Relaxed structures: Ta2NbN3

Films of Ta2NbN3 with (010) faces were cut to different thicknesses. Each has the bulk's composition, and bare surfaces. Indices refer to the conventional cell of the ordered crystal (Imm2). On the hexagonal axes of the simpler crystal in which Nb and Ta aren't told apart, (010) is of the type {10-10}. The in-plane lattice was held at the bulk's, and all atoms relaxed.

Ta2NbN3 (Imm2), relaxed in PBEsol (VASP):
{"group": "Imm2", "cell": {"a": 5.792, "b": 8.984, "c": 5.186}, "sites": [["N", "4c", 0.2472, 0, 0.642], ["N", "8e", 0.2498, 0.304, 0.554], ["Nb", "4d", 0, 0.3339, 0.2492], ["Ta", "4c", 0.2492, 0, 0.2501], ["Ta", "4d", 0, 0.1673, 0.7507]]}

The (010) surface of Ta2NbN3 (Imm2), 4.5 Å film, relaxed in PBEsol (VASP):
12
Lattice="5.1861 0 0 0 5.7923 0 0 0 16.5214" pbc="T T F"
N 2.778 1.346 6.564
N 2.778 4.446 6.564
Nb 1.295 0 6.857
Ta 1.592 2.896 6.908
Ta 3.839 1.424 8.261
N 0.683 1.508 8.261
N 0.683 4.284 8.261
Ta 3.839 4.369 8.261
Ta 1.592 2.896 9.614
Nb 1.295 0 9.664
N 2.778 1.346 9.958
N 2.778 4.446 9.958

The (010) surface of Ta2NbN3 (Imm2), 9.0 Å film, relaxed in PBEsol (VASP):
24
Lattice="5.1861 0 0 0 5.7923 0 0 0 21.0131" pbc="T T F"
N 2.726 1.408 6.505
N 2.726 4.384 6.505
Nb 1.381 0 6.903
Ta 1.519 2.896 6.935
Ta 3.879 1.432 8.172
Ta 3.879 4.361 8.172
N 0.712 1.472 8.317
N 0.712 4.32 8.317
Nb 1.297 0 9.788
Ta 1.299 2.896 9.801
N 2.901 1.445 9.967
N 2.901 4.347 9.967
N 0.308 1.451 11.046
N 0.308 4.341 11.046
Ta 3.892 0 11.212
Nb 3.89 2.896 11.225
N 3.305 1.424 12.696
N 3.305 4.368 12.696
Ta 1.286 1.464 12.841
Ta 1.286 4.328 12.841
Ta 4.112 0 14.078
Nb 3.974 2.896 14.11
N 0.133 1.488 14.509
N 0.133 4.304 14.509

The (010) surface of Ta2NbN3 (Imm2), 13.5 Å film, relaxed in PBEsol (VASP):
36
Lattice="5.1861 0 0 0 5.7923 0 0 0 25.5049" pbc="T T F"
N 2.765 1.397 6.522
N 2.765 4.395 6.522
Nb 1.378 0 6.881
Ta 1.554 2.896 6.928
Ta 3.879 1.426 8.197
Ta 3.879 4.366 8.197
N 0.716 1.475 8.293
N 0.716 4.317 8.293
Nb 1.283 0 9.768
Ta 1.282 2.896 9.782
N 2.886 1.443 9.992
N 2.886 4.349 9.992
N 0.267 1.447 11.005
N 0.267 4.345 11.005
Ta 3.884 0 11.243
Nb 3.876 2.896 11.251
Ta 1.292 1.441 12.752
N 3.32 1.432 12.752
Ta 1.292 4.352 12.752
N 3.32 4.36 12.752
Ta 3.884 0 14.262
Nb 3.876 2.896 14.254
N 0.267 1.447 14.5
N 0.267 4.345 14.5
N 2.886 1.443 15.512
N 2.886 4.349 15.512
Nb 1.283 0 15.736
Ta 1.282 2.896 15.722
N 0.716 1.475 17.212
N 0.716 4.317 17.212
Ta 3.879 1.426 17.308
Ta 3.879 4.366 17.308
Nb 1.378 0 18.624
Ta 1.554 2.896 18.576
N 2.765 1.397 18.982
N 2.765 4.395 18.982
